TaNb2Cu2Al7 (Cm)

TaNb2Cu2Al7 was modelled from TaNb2Ni2Al7 (Cm; itself made from NbAl3 by substitution) by replacing Ni by Cu.

Method
The geometry is from r2SCAN (VASP, 500 eV cutoff) under symmetry constraints. Single-point runs followed with the hybrid HSE06 (VASP). Values from the machine-learned potential SevenNet-0 follow a separate relaxation.

Computing times, on virtual CPUs of a shared AMD EPYC server
Method | k-points | One run
r2SCAN (VASP) | 7×7×7 | not given
r2SCAN (GPAW) | 7×7×7 | 11 min on 8 CPUs
SCAN (VASP) | 7×7×7 | not given
HSE06 (VASP) | 6×6×6 | not given
SevenNet-0 | n/a | under 1 s on 1 CPU
One run is the wall time to compute the 12-atom cell from scratch, at fixed geometry with those k-points, plus any analysis of its bands, orbitals and charges, which differs between methods. HSE06 (VASP) takes its exact exchange from every second k-point along each axis.

HSE06 tends to make a metal's bands too wide and its moments too large, so a GGA is often nearer to measurement. The density of states is a broadened average over interpolated bands, and can be 20% or more from the value at the Fermi level itself.

Structure
The crystal is monoclinic (Cm). Its primitive cell in POSCAR format:
TaNb2Cu2Al7
1.0
-2.6799 0.6589 -6.8114
2.6799 0.6589 -6.8114
0 -5.0479 0.1148
Al Cu Nb Ta
7 2 2 1
Direct
0.8442 0.8442 0.6402
0.0866 0.5832 0.1675
0.4998 0.4998 0.9981
0.9126 0.4171 0.8333
0.1562 0.1562 0.3596
0.5832 0.0866 0.1675
0.4171 0.9126 0.8333
0.2554 0.7457 0.4997
0.7457 0.2554 0.4997
0.9999 0.9999 0
0.3316 0.3316 0.6655
0.6678 0.6678 0.3357

Stability
At 0 K, SevenNet-0 finds no imaginary vibration in a supercell of 24 atoms.

Properties
Method | Formation energy (eV/atom) | Volume per atom (Å³) | Bulk modulus (GPa) | Density of states within 0.4 eV of E_F (states/eV per atom)
r2SCAN | −0.263 | 15.32 | n/a | 0.51
HSE06 | n/a | n/a | n/a | 0.38
SevenNet-0 | −0.298 | 15.51 | 145 | n/a

It has no band gap in r2SCAN, and the states at the Fermi level are mainly Nb d and Ta d. It has none in HSE06 either.